Relaxed structures: LaYSc2O6

In LaYSc2O6, every Y atom was replaced by Al, Ti, Lu or Bi. Each began in the structure of LaYSc2O6, and the atoms and the lattice relaxed within its symmetry.

LaLuSc2O6 (P-3m1), unstable to distortion according to a learned potential, relaxed in PBEsol (VASP):
{"group": "P-3m1", "cell": {"a": 3.621, "c": 12.225}, "sites": [["La", "1a", 0, 0, 0], ["Lu", "1b", 0, 0, 0.5], ["O", "2c", 0, 0, 0.2609], ["O", "2d", "1/3", "2/3", 0.0914], ["O", "2d", "1/3", "2/3", 0.4247], ["Sc", "2d", "1/3", "2/3", 0.2594]]}

LaBiSc2O6 (P-3m1), unstable to distortion according to a learned potential, relaxed in PBEsol (VASP):
{"group": "P-3m1", "cell": {"a": 3.678, "c": 12.502}, "sites": [["Bi", "1b", 0, 0, 0.5], ["La", "1a", 0, 0, 0], ["O", "2c", 0, 0, 0.2455], ["O", "2d", "1/3", "2/3", 0.0857], ["O", "2d", "1/3", "2/3", 0.4121], ["Sc", "2d", "1/3", "2/3", 0.2475]]}

LaBiSc2O6 (P-3m1), held on the lattice of LaYSc2O6, relaxed in PBEsol (VASP):
{"group": "P-3m1", "cell": {"a": 3.644, "c": 12.209}, "sites": [["Bi", "1b", 0, 0, 0.5], ["La", "1a", 0, 0, 0], ["O", "2c", 0, 0, 0.2463], ["O", "2d", "1/3", "2/3", 0.0851], ["O", "2d", "1/3", "2/3", 0.4136], ["Sc", "2d", "1/3", "2/3", 0.2481]]}
